Relaxed structures: FeB4

In FeB4, every Fe atom was replaced by Cr or Ru. Each began in the structure of FeB4, and the atoms and the lattice relaxed within its symmetry.

CrB4 (Pnnm), relaxed in PBE (VASP):
{"group": "Pnnm", "cell": {"a": 4.72, "b": 5.469, "c": 2.848}, "sites": [["B", "4g", 0.1643, 0.8671, 0.5], ["B", "4g", 0.224, 0.1794, 0.5], ["Cr", "2d", 0, 0.5, 0.5]]}

RuB4 (Pnnm), unstable to distortion according to a learned potential, relaxed in PBE (VASP):
{"group": "Pnnm", "cell": {"a": 4.757, "b": 5.539, "c": 3.13}, "sites": [["B", "4g", 0.1585, 0.8772, 0.5], ["B", "4g", 0.2413, 0.1807, 0.5], ["Ru", "2d", 0, 0.5, 0.5]]}

RuB4 (Pnnm), held on the lattice of FeB4, relaxed in PBE (VASP):
{"group": "Pnnm", "cell": {"a": 4.524, "b": 5.283, "c": 3.003}, "sites": [["B", "4g", 0.1517, 0.8801, 0.5], ["B", "4g", 0.2493, 0.1852, 0.5], ["Ru", "2d", 0, 0.5, 0.5]]}
